Relaxed structures: NbNiSi

Films of NbNiSi with (101) faces were cut to different thicknesses. Each has the bulk's composition, and bare surfaces. Indices refer to the conventional cell of the ordered crystal (P42/mmc). The in-plane lattice was held at the bulk's, and all atoms relaxed.

The (101) surface of NbNiSi (P42/mmc), 6.6 Å film, relaxed in PBE (GPAW):
12
Lattice="7.2286 0 0 0 3.939 0 0 0 17.9549" pbc="T T F"
Nb 4.036 1.97 6.517
Si 0.362 0 7.066
Ni 1.658 1.97 7.088
Ni 5.058 0 7.474
Si 2.821 0 7.993
Nb 6.383 1.97 8.353
Nb 1.646 1.97 9.602
Si 5.208 0 9.962
Ni 2.971 0 10.48
Si 0.438 0 10.889
Ni 6.371 1.97 10.867
Nb 3.993 1.97 11.438

The (101) surface of NbNiSi (P42/mmc), 9.9 Å film, relaxed in PBE (GPAW):
18
Lattice="7.2286 0 0 0 3.939 0 0 0 21.2581" pbc="T T F"
Nb 4.139 1.97 6.496
Si 0.648 0 7.111
Ni 1.838 1.97 7.154
Ni 5.038 0 7.579
Nb 6.448 1.97 8.103
Si 2.919 0 8.165
Nb 1.683 1.97 9.667
Si 5.347 0 9.929
Ni 2.943 0 10.629
Ni 6.557 1.97 10.629
Si 0.539 0 11.329
Nb 4.203 1.97 11.591
Si 2.967 0 13.094
Nb 6.667 1.97 13.155
Ni 0.848 0 13.679
Si 5.238 0 14.148
Ni 4.049 1.97 14.104
Nb 1.747 1.97 14.762

The (101) surface of NbNiSi (P42/mmc), 13.2 Å film, relaxed in PBE (GPAW):
24
Lattice="7.2286 0 0 0 3.939 0 0 0 24.5613" pbc="T T F"
Nb 4.201 1.97 6.528
Si 0.657 0 7.056
Ni 1.871 1.97 7.076
Ni 5.09 0 7.612
Si 2.938 0 8.142
Nb 6.526 1.97 8.17
Nb 1.646 1.97 9.608
Si 5.505 0 9.944
Ni 2.916 0 10.678
Ni 6.611 1.97 10.772
Si 0.673 0 11.448
Nb 4.179 1.97 11.376
Si 3.071 0 13.114
Nb 6.793 1.97 13.185
Ni 4.361 1.97 13.789
Ni 0.827 0 13.883
Si 5.467 0 14.617
Nb 2.098 1.97 14.954
Si 0.806 0 16.419
Nb 4.446 1.97 16.392
Ni 5.883 0 16.949
Si 3.086 0 17.505
Ni 1.873 1.97 17.486
Nb 6.771 1.97 18.033
